Computed properties of Ta2WMo8 (C2/m)

The starting structure is a calculated one from the Alexandria database (agm006027125).

Method
Structure relaxed by r2SCAN in our DFT code. Also run on that structure: the hybrid HSE06 (our DFT code). Relaxed separately: PBEsol (our DFT code) and the machine-learned potential PET-OMat-S.

Computing times, on virtual CPUs of a shared AMD EPYC server
Method | k-points | One run
r2SCAN (our DFT code) | 10×5×10 | 92 s on 2 CPUs
r2SCAN (VASP) | 10×5×10 | not given
PBEsol (our DFT code) | 10×5×10 | 1.9 min on 1 CPU
rMS-RPBEl (VASP) | 10×5×10 | not given
r2SCAN+SOC (our DFT code) | 10×5×10 | 3.6 min on 16 CPUs
HSE06 (our DFT code) | 10×5×10 | 71 s on 16 CPUs
PET-OMat-S | n/a | under 1 s on 1 CPU
PBEsol+DMFT (w2dynamics) | 12×6×12 | not given
One run is the wall time to compute the 11-atom cell from scratch, at fixed geometry with those k-points, plus any analysis of its bands, orbitals and charges, which differs between methods. DMFT's k-points and times are for primitive cells, which can have fewer atoms, and one run covers its bands and all the iterations of its loop.

HSE06 tends to make a metal's bands too wide and its moments too large, so a GGA is often nearer to measurement. The density of states is a broadened average over interpolated bands, and can be 20% or more from the value at the Fermi level itself.

Properties
Property | r2SCAN | HSE06 | PBEsol | PET-OMat-S
Formation energy (eV/atom) | −0.083 | n/a | −0.080 | −0.077
Volume per atom (Å³) | 16.04 | n/a | 15.73 | 16.22
Bulk modulus (GPa) | n/a | n/a | 271 | 245
Density of states within 0.4 eV of E_F (states/eV per atom) | 0.48 | 0.39 | 0.51 | n/a
Shear modulus (GPa) | n/a | n/a | 122 | 104
Debye temperature from elasticity (K) | n/a | n/a | 414 | 384
Highest phonon at Γ (cm⁻¹) | n/a | n/a | 259 | 250

It has no band gap in r2SCAN, and the states at the Fermi level are mainly Mo d. It has none in HSE06 either. Dynamical mean-field theory (PBEsol+DMFT in w2dynamics; U = 3.2 eV and J = 0.53 eV on Mo d) describes the paramagnet at 600 K. Such results depend on U and J. The paramagnet is a Fermi liquid. It has a mass enhancement of 1.1 and no large unscreened d moment.

Stability
At 0 K, PBEsol finds no imaginary vibration at the zone centre.

Structure
The crystal is monoclinic (C2/m). Its primitive cell in extended XYZ format, in Å:
11
Lattice="0 3.1689 0 -1.8889 0 6.8636 8.1126 -1.5844 -0.0063" pbc="T T T"
Mo 0.591 0 3.096
Mo 5.633 1.584 3.762
Mo 1.197 0 6.258
Mo 5.027 1.584 0.6
Mo 4.373 0 5.636
Mo 1.85 1.584 1.221
Mo 6.874 0 1.872
Mo -0.651 1.584 4.985
Ta 3.773 0 2.464
Ta 2.451 1.584 4.393
W 0 0 0